Relaxed structures: Fe2Au6Cu

In Fe2Au6Cu, every Cu atom was replaced by Li, Ni or Ag. Each began in the structure of Fe2Au6Cu, and the atoms and the lattice relaxed within its symmetry.

Fe2Au6Cu (C2/m), spin-polarized, relaxed in PBEsol (VASP):
{"group": "C2/m", "cell": {"a": 8.564, "b": 4.012, "c": 8.342, "beta": 104.77}, "sites": [["Au", "4i", 0.001, 0, 0.3159], ["Au", "4i", 0.1628, 0.5, 0.8995], ["Au", "4i", 0.1678, 0.5, 0.5586], ["Cu", "2a", 0, 0, 0], ["Fe", "4i", 0.1712, 0.5, 0.2219]]}

Fe2Au6Li (C2/m), held on the lattice of Fe2Au6Cu, spin-polarized, relaxed in PBEsol (VASP):
{"group": "C2/m", "cell": {"a": 8.564, "b": 4.011, "c": 8.342, "beta": 104.78}, "sites": [["Au", "4i", 0.0036, 0, 0.3128], ["Au", "4i", 0.1589, 0.5, 0.9024], ["Au", "4i", 0.1667, 0.5, 0.5596], ["Fe", "4i", 0.1788, 0.5, 0.2273], ["Li", "2a", 0, 0, 0]]}
